Relaxed structures: Sn9Si

Biaxial strain was applied to Sn9Si in the (0001) plane. Positive strain is tensile. Indices refer to the conventional cell of the ordered crystal (R3m). On the cubic axes of the simpler crystal in which Si and Sn aren't told apart, (0001) is of the type {111}. The atoms and the rest of the lattice relaxed, so that the only stress is the imposed one.

Sn9Si (R3m), relaxed in LDA (VASP):
{"group": "R3m", "cell": {"a": 4.521, "c": 55.375}, "sites": [["Si", "3a", 0, 0, 0.0002], ["Sn", "3a", 0, 0, 0.1501], ["Sn", "3a", 0, 0, 0.2007], ["Sn", "3a", 0, 0, 0.3466], ["Sn", "3a", 0, 0, 0.3975], ["Sn", "3a", 0, 0, 0.5517], ["Sn", "3a", 0, 0, 0.6024], ["Sn", "3a", 0, 0, 0.7484], ["Sn", "3a", 0, 0, 0.7991], ["Sn", "3a", 0, 0, 0.9533]]}

Sn9Si (R3m), +1% biaxial strain in the (0001) plane, relaxed in r2SCAN (our DFT code):
{"group": "R3m", "cell": {"a": 4.615, "c": 55.672}, "sites": [["Si", "3a", 0, 0, 0.9999], ["Sn", "3a", 0, 0, 0.0469], ["Sn", "3a", 0, 0, 0.2007], ["Sn", "3a", 0, 0, 0.2517], ["Sn", "3a", 0, 0, 0.3975], ["Sn", "3a", 0, 0, 0.4484], ["Sn", "3a", 0, 0, 0.6023], ["Sn", "3a", 0, 0, 0.6535], ["Sn", "3a", 0, 0, 0.7991], ["Sn", "3a", 0, 0, 0.8501]]}

Sn9Si (R3m), +1% biaxial strain in the (0001) plane, relaxed in PBEsol (our DFT code):
{"group": "R3m", "cell": {"a": 4.594, "c": 55.441}, "sites": [["Si", "3a", 0, 0, 0.0002], ["Sn", "3a", 0, 0, 0.1499], ["Sn", "3a", 0, 0, 0.2009], ["Sn", "3a", 0, 0, 0.3464], ["Sn", "3a", 0, 0, 0.3977], ["Sn", "3a", 0, 0, 0.5516], ["Sn", "3a", 0, 0, 0.6026], ["Sn", "3a", 0, 0, 0.7483], ["Sn", "3a", 0, 0, 0.7993], ["Sn", "3a", 0, 0, 0.9532]]}

Sn9Si (R3m), +1% biaxial strain in the (0001) plane, relaxed in LDA (VASP):
{"group": "R3m", "cell": {"a": 4.566, "c": 55.064}, "sites": [["Si", "3a", 0, 0, 0.0002], ["Sn", "3a", 0, 0, 0.1499], ["Sn", "3a", 0, 0, 0.2009], ["Sn", "3a", 0, 0, 0.3465], ["Sn", "3a", 0, 0, 0.3977], ["Sn", "3a", 0, 0, 0.5516], ["Sn", "3a", 0, 0, 0.6025], ["Sn", "3a", 0, 0, 0.7483], ["Sn", "3a", 0, 0, 0.7993], ["Sn", "3a", 0, 0, 0.9531]]}

Sn9Si (R3m), +1% biaxial strain in the (0001) plane, relaxed in HSE06 (our DFT code):
{"group": "R3m", "cell": {"a": 4.606, "c": 55.599}, "sites": [["Si", "3a", 0, 0, 0.0001], ["Sn", "3a", 0, 0, 0.1499], ["Sn", "3a", 0, 0, 0.2009], ["Sn", "3a", 0, 0, 0.3465], ["Sn", "3a", 0, 0, 0.3977], ["Sn", "3a", 0, 0, 0.5516], ["Sn", "3a", 0, 0, 0.6025], ["Sn", "3a", 0, 0, 0.7483], ["Sn", "3a", 0, 0, 0.7993], ["Sn", "3a", 0, 0, 0.9531]]}

Sn9Si (R3m), +2% biaxial strain in the (0001) plane, relaxed in r2SCAN (our DFT code):
{"group": "R3m", "cell": {"a": 4.66, "c": 55.42}, "sites": [["Si", "3a", 0, 0, 0.9999], ["Sn", "3a", 0, 0, 0.0471], ["Sn", "3a", 0, 0, 0.2005], ["Sn", "3a", 0, 0, 0.2518], ["Sn", "3a", 0, 0, 0.3973], ["Sn", "3a", 0, 0, 0.4486], ["Sn", "3a", 0, 0, 0.602], ["Sn", "3a", 0, 0, 0.6536], ["Sn", "3a", 0, 0, 0.7989], ["Sn", "3a", 0, 0, 0.8502]]}

Sn9Si (R3m), +2% biaxial strain in the (0001) plane, relaxed in PBEsol (our DFT code):
{"group": "R3m", "cell": {"a": 4.639, "c": 55.121}, "sites": [["Si", "3a", 0, 0, 0.0002], ["Sn", "3a", 0, 0, 0.1497], ["Sn", "3a", 0, 0, 0.2011], ["Sn", "3a", 0, 0, 0.3463], ["Sn", "3a", 0, 0, 0.3979], ["Sn", "3a", 0, 0, 0.5514], ["Sn", "3a", 0, 0, 0.6027], ["Sn", "3a", 0, 0, 0.7481], ["Sn", "3a", 0, 0, 0.7995], ["Sn", "3a", 0, 0, 0.9529]]}

Sn9Si (R3m), +2% biaxial strain in the (0001) plane, relaxed in LDA (VASP):
{"group": "R3m", "cell": {"a": 4.611, "c": 54.744}, "sites": [["Si", "3a", 0, 0, 0.0003], ["Sn", "3a", 0, 0, 0.1497], ["Sn", "3a", 0, 0, 0.2011], ["Sn", "3a", 0, 0, 0.3464], ["Sn", "3a", 0, 0, 0.398], ["Sn", "3a", 0, 0, 0.5513], ["Sn", "3a", 0, 0, 0.6026], ["Sn", "3a", 0, 0, 0.7482], ["Sn", "3a", 0, 0, 0.7995], ["Sn", "3a", 0, 0, 0.9528]]}

Sn9Si (R3m), +2% biaxial strain in the (0001) plane, relaxed in HSE06 (our DFT code):
{"group": "R3m", "cell": {"a": 4.652, "c": 55.358}, "sites": [["Si", "3a", 0, 0, 0.9999], ["Sn", "3a", 0, 0, 0.0471], ["Sn", "3a", 0, 0, 0.2005], ["Sn", "3a", 0, 0, 0.2518], ["Sn", "3a", 0, 0, 0.3974], ["Sn", "3a", 0, 0, 0.4486], ["Sn", "3a", 0, 0, 0.6021], ["Sn", "3a", 0, 0, 0.6535], ["Sn", "3a", 0, 0, 0.7989], ["Sn", "3a", 0, 0, 0.8502]]}

Sn9Si (R3m), +3% biaxial strain in the (0001) plane, relaxed in r2SCAN (our DFT code):
{"group": "R3m", "cell": {"a": 4.706, "c": 55.167}, "sites": [["Si", "3a", 0, 0, 0.9998], ["Sn", "3a", 0, 0, 0.0473], ["Sn", "3a", 0, 0, 0.2003], ["Sn", "3a", 0, 0, 0.252], ["Sn", "3a", 0, 0, 0.3972], ["Sn", "3a", 0, 0, 0.4488], ["Sn", "3a", 0, 0, 0.6018], ["Sn", "3a", 0, 0, 0.6536], ["Sn", "3a", 0, 0, 0.7988], ["Sn", "3a", 0, 0, 0.8504]]}

Sn9Si (R3m), +3% biaxial strain in the (0001) plane, relaxed in PBEsol (our DFT code):
{"group": "R3m", "cell": {"a": 4.685, "c": 54.786}, "sites": [["Si", "3a", 0, 0, 0.0003], ["Sn", "3a", 0, 0, 0.1495], ["Sn", "3a", 0, 0, 0.2013], ["Sn", "3a", 0, 0, 0.3463], ["Sn", "3a", 0, 0, 0.3982], ["Sn", "3a", 0, 0, 0.5511], ["Sn", "3a", 0, 0, 0.6028], ["Sn", "3a", 0, 0, 0.748], ["Sn", "3a", 0, 0, 0.7998], ["Sn", "3a", 0, 0, 0.9527]]}

Sn9Si (R3m), +3% biaxial strain in the (0001) plane, relaxed in LDA (VASP):
{"group": "R3m", "cell": {"a": 4.657, "c": 54.405}, "sites": [["Si", "3a", 0, 0, 0.0004], ["Sn", "3a", 0, 0, 0.1495], ["Sn", "3a", 0, 0, 0.2013], ["Sn", "3a", 0, 0, 0.3464], ["Sn", "3a", 0, 0, 0.3983], ["Sn", "3a", 0, 0, 0.551], ["Sn", "3a", 0, 0, 0.6027], ["Sn", "3a", 0, 0, 0.748], ["Sn", "3a", 0, 0, 0.7998], ["Sn", "3a", 0, 0, 0.9526]]}

Sn9Si (R3m), +3% biaxial strain in the (0001) plane, relaxed in HSE06 (our DFT code):
{"group": "R3m", "cell": {"a": 4.697, "c": 55.128}, "sites": [["Si", "3a", 0, 0, 0.0002], ["Sn", "3a", 0, 0, 0.1497], ["Sn", "3a", 0, 0, 0.2012], ["Sn", "3a", 0, 0, 0.3464], ["Sn", "3a", 0, 0, 0.3981], ["Sn", "3a", 0, 0, 0.5512], ["Sn", "3a", 0, 0, 0.6028], ["Sn", "3a", 0, 0, 0.7481], ["Sn", "3a", 0, 0, 0.7996], ["Sn", "3a", 0, 0, 0.9527]]}

Sn9Si (R3m), +3% biaxial strain in the (0001) plane, other dimensions held, relaxed in r2SCAN (our DFT code):
{"group": "R3m", "cell": {"a": 4.706, "c": 55.934}, "sites": [["Si", "3a", 0, 0, 0], ["Sn", "3a", 0, 0, 0.0471], ["Sn", "3a", 0, 0, 0.2005], ["Sn", "3a", 0, 0, 0.2518], ["Sn", "3a", 0, 0, 0.3973], ["Sn", "3a", 0, 0, 0.4486], ["Sn", "3a", 0, 0, 0.602], ["Sn", "3a", 0, 0, 0.6535], ["Sn", "3a", 0, 0, 0.7989], ["Sn", "3a", 0, 0, 0.8502]]}

Sn9Si (R3m), +3% biaxial strain in the (0001) plane, other dimensions held, relaxed in PBEsol (our DFT code):
{"group": "R3m", "cell": {"a": 4.685, "c": 55.752}, "sites": [["Si", "3a", 0, 0, 0.0001], ["Sn", "3a", 0, 0, 0.1498], ["Sn", "3a", 0, 0, 0.2011], ["Sn", "3a", 0, 0, 0.3464], ["Sn", "3a", 0, 0, 0.398], ["Sn", "3a", 0, 0, 0.5514], ["Sn", "3a", 0, 0, 0.6026], ["Sn", "3a", 0, 0, 0.7482], ["Sn", "3a", 0, 0, 0.7995], ["Sn", "3a", 0, 0, 0.9529]]}

Sn9Si (R3m), +3% biaxial strain in the (0001) plane, other dimensions held, relaxed in LDA (VASP):
{"group": "R3m", "cell": {"a": 4.657, "c": 55.38}, "sites": [["Si", "3a", 0, 0, 0.0001], ["Sn", "3a", 0, 0, 0.1498], ["Sn", "3a", 0, 0, 0.2011], ["Sn", "3a", 0, 0, 0.3465], ["Sn", "3a", 0, 0, 0.398], ["Sn", "3a", 0, 0, 0.5513], ["Sn", "3a", 0, 0, 0.6026], ["Sn", "3a", 0, 0, 0.7482], ["Sn", "3a", 0, 0, 0.7995], ["Sn", "3a", 0, 0, 0.9528]]}

Sn9Si (R3m), +3% biaxial strain in the (0001) plane, other dimensions held, relaxed in HSE06 (our DFT code):
{"group": "R3m", "cell": {"a": 4.697, "c": 55.852}, "sites": [["Si", "3a", 0, 0, 0], ["Sn", "3a", 0, 0, 0.1498], ["Sn", "3a", 0, 0, 0.2011], ["Sn", "3a", 0, 0, 0.3465], ["Sn", "3a", 0, 0, 0.398], ["Sn", "3a", 0, 0, 0.5514], ["Sn", "3a", 0, 0, 0.6026], ["Sn", "3a", 0, 0, 0.7482], ["Sn", "3a", 0, 0, 0.7995], ["Sn", "3a", 0, 0, 0.9529]]}
